Relaxed structures: Hf3PtSe8

Biaxial strain was applied to Hf3PtSe8 in the (0001) plane. Positive strain is tensile. The atoms and the rest of the lattice relaxed, so that the only stress is the imposed one.

Hf3PtSe8 (P-3m1), relaxed in rev-vdW-DF2 (Quantum ESPRESSO):
{"group": "P-3m1", "cell": {"a": 3.734, "c": 23.992}, "sites": [["Hf", "1b", 0, 0, 0.5], ["Hf", "2c", 0, 0, 0.2422], ["Pt", "1a", 0, 0, 0], ["Se", "2d", "1/3", "2/3", 0.0547], ["Se", "2d", "1/3", "2/3", 0.308], ["Se", "2d", "1/3", "2/3", 0.5658], ["Se", "2d", "1/3", "2/3", 0.8237]]}

Hf3PtSe8 (P-3m1), -1.5% biaxial strain in the (0001) plane, relaxed in r2SCAN+D3(BJ) (VASP):
{"group": "P-3m1", "cell": {"a": 3.676, "c": 24.315}, "sites": [["Hf", "1b", 0, 0, 0.5], ["Hf", "2c", 0, 0, 0.2431], ["Pt", "1a", 0, 0, 0], ["Se", "2d", "1/3", "2/3", 0.0545], ["Se", "2d", "1/3", "2/3", 0.3082], ["Se", "2d", "1/3", "2/3", 0.5651], ["Se", "2d", "1/3", "2/3", 0.8221]]}

Hf3PtSe8 (P-3m1), -1.5% biaxial strain in the (0001) plane, relaxed in rev-vdW-DF2 (Quantum ESPRESSO):
{"group": "P-3m1", "cell": {"a": 3.678, "c": 24.229}, "sites": [["Hf", "1b", 0, 0, 0.5], ["Hf", "2c", 0, 0, 0.243], ["Pt", "1a", 0, 0, 0], ["Se", "2d", "1/3", "2/3", 0.0555], ["Se", "2d", "1/3", "2/3", 0.3092], ["Se", "2d", "1/3", "2/3", 0.5662], ["Se", "2d", "1/3", "2/3", 0.8233]]}

Hf3PtSe8 (P-3m1), -3% biaxial strain in the (0001) plane, relaxed in r2SCAN+D3(BJ) (VASP):
{"group": "P-3m1", "cell": {"a": 3.62, "c": 24.54}, "sites": [["Hf", "1b", 0, 0, 0.5], ["Hf", "2c", 0, 0, 0.2439], ["Pt", "1a", 0, 0, 0], ["Se", "2d", "1/3", "2/3", 0.0553], ["Se", "2d", "1/3", "2/3", 0.3094], ["Se", "2d", "1/3", "2/3", 0.5654], ["Se", "2d", "1/3", "2/3", 0.8216]]}

Hf3PtSe8 (P-3m1), -3% biaxial strain in the (0001) plane, relaxed in rev-vdW-DF2 (Quantum ESPRESSO):
{"group": "P-3m1", "cell": {"a": 3.622, "c": 24.471}, "sites": [["Hf", "1b", 0, 0, 0.5], ["Hf", "2c", 0, 0, 0.2438], ["Pt", "1a", 0, 0, 0], ["Se", "2d", "1/3", "2/3", 0.0563], ["Se", "2d", "1/3", "2/3", 0.3104], ["Se", "2d", "1/3", "2/3", 0.5666], ["Se", "2d", "1/3", "2/3", 0.8228]]}

Hf3PtSe8 (P-3m1), -4.5% biaxial strain in the (0001) plane, relaxed in r2SCAN+D3(BJ) (VASP):
{"group": "P-3m1", "cell": {"a": 3.564, "c": 24.761}, "sites": [["Hf", "1b", 0, 0, 0.5], ["Hf", "2c", 0, 0, 0.2448], ["Pt", "1a", 0, 0, 0], ["Se", "2d", "1/3", "2/3", 0.0561], ["Se", "2d", "1/3", "2/3", 0.3106], ["Se", "2d", "1/3", "2/3", 0.5658], ["Se", "2d", "1/3", "2/3", 0.821]]}

Hf3PtSe8 (P-3m1), -4.5% biaxial strain in the (0001) plane, relaxed in rev-vdW-DF2 (Quantum ESPRESSO):
{"group": "P-3m1", "cell": {"a": 3.566, "c": 24.717}, "sites": [["Hf", "1b", 0, 0, 0.5], ["Hf", "2c", 0, 0, 0.2447], ["Pt", "1a", 0, 0, 0], ["Se", "2d", "1/3", "2/3", 0.0571], ["Se", "2d", "1/3", "2/3", 0.3116], ["Se", "2d", "1/3", "2/3", 0.5669], ["Se", "2d", "1/3", "2/3", 0.8223]]}

Hf3PtSe8 (P-3m1), -4.5% biaxial strain in the (0001) plane, other dimensions held, relaxed in r2SCAN+D3(BJ) (VASP):
{"group": "P-3m1", "cell": {"a": 3.564, "c": 24.086}, "sites": [["Hf", "1b", 0, 0, 0.5], ["Hf", "2c", 0, 0, 0.2441], ["Pt", "1a", 0, 0, 0], ["Se", "2d", "1/3", "2/3", 0.0574], ["Se", "2d", "1/3", "2/3", 0.3116], ["Se", "2d", "1/3", "2/3", 0.5674], ["Se", "2d", "1/3", "2/3", 0.8233]]}

Hf3PtSe8 (P-3m1), -4.5% biaxial strain in the (0001) plane, other dimensions held, relaxed in rev-vdW-DF2 (Quantum ESPRESSO):
{"group": "P-3m1", "cell": {"a": 3.566, "c": 23.99}, "sites": [["Hf", "1b", 0, 0, 0.5], ["Hf", "2c", 0, 0, 0.2439], ["Pt", "1a", 0, 0, 0], ["Se", "2d", "1/3", "2/3", 0.0585], ["Se", "2d", "1/3", "2/3", 0.3126], ["Se", "2d", "1/3", "2/3", 0.5687], ["Se", "2d", "1/3", "2/3", 0.8249]]}
